Relaxed structures: WMoS2Se2

Hydrostatic pressure was applied to WMoS2Se2. The atoms and the lattice relaxed at each pressure.

WMoS2Se2 (P3m1), at 0.5 GPa, relaxed in PBE+D3(BJ) (VASP):
{"group": "P3m1", "cell": {"a": 3.207, "c": 24.714}, "sites": [["Mo", "1a", 0, 0, 0.6173], ["Mo", "1b", "1/3", "2/3", 0.8759], ["S", "1a", 0, 0, 0.3136], ["S", "1a", 0, 0, 0.4395], ["S", "1b", "1/3", "2/3", 0.0629], ["S", "1b", "1/3", "2/3", 0.5555], ["Se", "1a", 0, 0, 0.8071], ["Se", "1a", 0, 0, 0.9447], ["Se", "1b", "1/3", "2/3", 0.195], ["Se", "1b", "1/3", "2/3", 0.6866], ["W", "1a", 0, 0, 0.1253], ["W", "1b", "1/3", "2/3", 0.3765]]}

WMoS2Se2 (P3m1), at 1 GPa, relaxed in PBE+D3(BJ) (VASP):
{"group": "P3m1", "cell": {"a": 3.203, "c": 24.575}, "sites": [["Mo", "1a", 0, 0, 0.6173], ["Mo", "1b", "1/3", "2/3", 0.8758], ["S", "1a", 0, 0, 0.3133], ["S", "1a", 0, 0, 0.4399], ["S", "1b", "1/3", "2/3", 0.0625], ["S", "1b", "1/3", "2/3", 0.555], ["Se", "1a", 0, 0, 0.8067], ["Se", "1a", 0, 0, 0.9451], ["Se", "1b", "1/3", "2/3", 0.1955], ["Se", "1b", "1/3", "2/3", 0.687], ["W", "1a", 0, 0, 0.1253], ["W", "1b", "1/3", "2/3", 0.3765]]}

WMoS2Se2 (P3m1), at 1.5 GPa, relaxed in PBE+D3(BJ) (VASP):
{"group": "P3m1", "cell": {"a": 3.198, "c": 24.452}, "sites": [["Mo", "1a", 0, 0, 0.6172], ["Mo", "1b", "1/3", "2/3", 0.8759], ["S", "1a", 0, 0, 0.3129], ["S", "1a", 0, 0, 0.4402], ["S", "1b", "1/3", "2/3", 0.0622], ["S", "1b", "1/3", "2/3", 0.5547], ["Se", "1a", 0, 0, 0.8063], ["Se", "1a", 0, 0, 0.9455], ["Se", "1b", "1/3", "2/3", 0.1959], ["Se", "1b", "1/3", "2/3", 0.6873], ["W", "1a", 0, 0, 0.1253], ["W", "1b", "1/3", "2/3", 0.3766]]}

WMoS2Se2 (P3m1), at 2 GPa, relaxed in PBE+D3(BJ) (VASP):
{"group": "P3m1", "cell": {"a": 3.193, "c": 24.34}, "sites": [["Mo", "1a", 0, 0, 0.6172], ["Mo", "1b", "1/3", "2/3", 0.8759], ["S", "1a", 0, 0, 0.3126], ["S", "1a", 0, 0, 0.4405], ["S", "1b", "1/3", "2/3", 0.0619], ["S", "1b", "1/3", "2/3", 0.5543], ["Se", "1a", 0, 0, 0.806], ["Se", "1a", 0, 0, 0.9458], ["Se", "1b", "1/3", "2/3", 0.1962], ["Se", "1b", "1/3", "2/3", 0.6876], ["W", "1a", 0, 0, 0.1253], ["W", "1b", "1/3", "2/3", 0.3766]]}
